Orthorhombic MnFe2CoPt8 from first principles

MnFe2CoPt8 was modelled from MnFe2CoNi8 (Pmm2; itself made from Ni3Fe by substitution) by replacing Ni by Pt.

How was it computed?
We optimised the atoms and lattice with plane-wave PBE in VASP, keeping the symmetry. For comparison we relaxed it with the machine-learned potential MACE-MPA-0.

Computing times, on virtual CPUs of a shared server
Method | k-points | One run
PBE (VASP) | 8×8×3 | 3.5 min on 12 CPUs
MACE-MPA-0 | n/a | under 1 s on 1 CPU
One run is the wall time to compute the 12-atom cell from scratch, at fixed geometry with those k-points, plus any analysis of its bands, orbitals and charges, which differs between methods.

The density of states is a broadened average over interpolated bands, and can be 20% or more from the value at the Fermi level itself. The formation energy's elemental references include antiferromagnetic fcc Mn. The spins were started parallel, and another order may lie lower.

What does the calculation predict?
Formation energy (eV/atom): PBE gives −0.240, MACE-MPA-0 gives −0.242
Spin moment per atom (μB): PBE gives 1.20
Volume per atom (Å³): PBE gives 14.63, MACE-MPA-0 gives 14.72
Bulk modulus (GPa): MACE-MPA-0 gives 236
Density of states within 0.4 eV of E_F (states/eV per atom): PBE gives 0.84

It has no band gap in PBE. Local-orbital PBE in the program CP2K has no result, as it didn't converge within the allowed steps.

What is known of its stability?
At 0 K, MACE-MPA-0 finds no imaginary vibration in a supercell of 48 atoms.

Where are the atoms?
The crystal is orthorhombic (Pmm2). Its primitive cell in POSCAR format:
MnFe2CoPt8
1.0
0 3.879 0
3.8742 0 0
0 0 -11.6801
Mn Fe Co Pt
1 2 1 8
Direct
0 0 0.3276
0 0 0.0098
0 0 0.6673
0.5 0 0.16
0 0.5 0.8375
0.5 0 0.835
0.5 0.5 0.005
0 0.5 0.498
0.5 0 0.5002
0.5 0.5 0.6679
0 0.5 0.1645
0.5 0.5 0.3272